Relaxed structures: Si3N4

A uniaxial stress strained Si3N4 along [0001]. Positive strain is tensile. The atoms and the rest of the lattice relaxed, so that the only stress is the imposed one.

Si3N4 (P63/m), -0.5% uniaxial strain along [0001], relaxed in PBEsol (GPAW):
{"group": "P6_3/m", "cell": {"a": 7.655, "c": 2.904}, "sites": [["N", "2d", "1/3", "2/3", 0.75], ["N", "6h", 0.0289, 0.33, 0.25], ["Si", "6h", 0.1738, 0.4067, 0.75]]}

Si3N4 (P63/m), -1% uniaxial strain along [0001], relaxed in PBEsol (GPAW):
{"group": "P6_3/m", "cell": {"a": 7.663, "c": 2.89}, "sites": [["N", "2d", "1/3", "2/3", 0.75], ["N", "6h", 0.0284, 0.33, 0.25], ["Si", "6h", 0.1739, 0.4069, 0.75]]}

Si3N4 (P63/m), -1.5% uniaxial strain along [0001], relaxed in PBEsol (GPAW):
{"group": "P6_3/m", "cell": {"a": 7.67, "c": 2.875}, "sites": [["N", "2d", "1/3", "2/3", 0.75], ["N", "6h", 0.0279, 0.3299, 0.25], ["Si", "6h", 0.1739, 0.4072, 0.75]]}

Si3N4 (P63/m), -1.5% uniaxial strain along [0001], other dimensions held, relaxed in PBEsol (GPAW):
{"group": "P6_3/m", "cell": {"a": 7.648, "c": 2.875}, "sites": [["N", "2d", "1/3", "2/3", 0.75], ["N", "6h", 0.0276, 0.3298, 0.25], ["Si", "6h", 0.1735, 0.4071, 0.75]]}
